Computed properties of Re4S4Se3Te (P3m1)

Re4S4Se3Te was derived from Mo4S4Se3Te (P3m1; itself made from MoSe2 by substitution) by replacing Mo by Re.

The geometry is from PBE+D3(BJ) (VASP, 450 eV cutoff) under symmetry constraints.

Computing times, on virtual CPUs of a shared server
Method | k-points | One run
PBE+D3(BJ) (VASP) | 11×11×1 | 7.9 min on 2 CPUs
One run is the wall time to compute the 12-atom cell from scratch, at fixed geometry with those k-points, plus any analysis of its bands, orbitals and charges, which differs between methods.

A machine-learned potential finds that this structure, once disturbed, distorts and gains at least 65 meV per atom. The density of states is a broadened average over interpolated bands, and can be 20% or more from the value at the Fermi level itself. The formation energy's elemental references include the S8 molecule. The spins were started parallel, and another order may lie lower.

The crystal is trigonal (P3m1). Its primitive cell in extended XYZ format, in Å:
12
Lattice="3.2392 0 0 -1.6196 2.8053 0 0 0 24.6982" pbc="T T T"
S 1.62 0.935 22.839
S 0 0 17.022
S 1.62 0.935 19.854
S 0 0 14.032
Se 1.62 0.935 11.198
Se 0 0 4.808
Se 1.62 0.935 7.791
Re 0 0 9.486
Re 1.62 0.935 3.159
Re 0 0 21.337
Re 1.62 0.935 15.539
Te 0 0 1.123

Method | Formation energy (eV/atom) | Spin moment per atom (μB) | Volume per atom (Å³) | Density of states within 0.4 eV of E_F (states/eV per atom)
PBE+D3(BJ) | −0.188 | 0.07 | 18.70 | 0.78

It has no band gap in PBE+D3(BJ), and the states at the Fermi level are mainly Re d.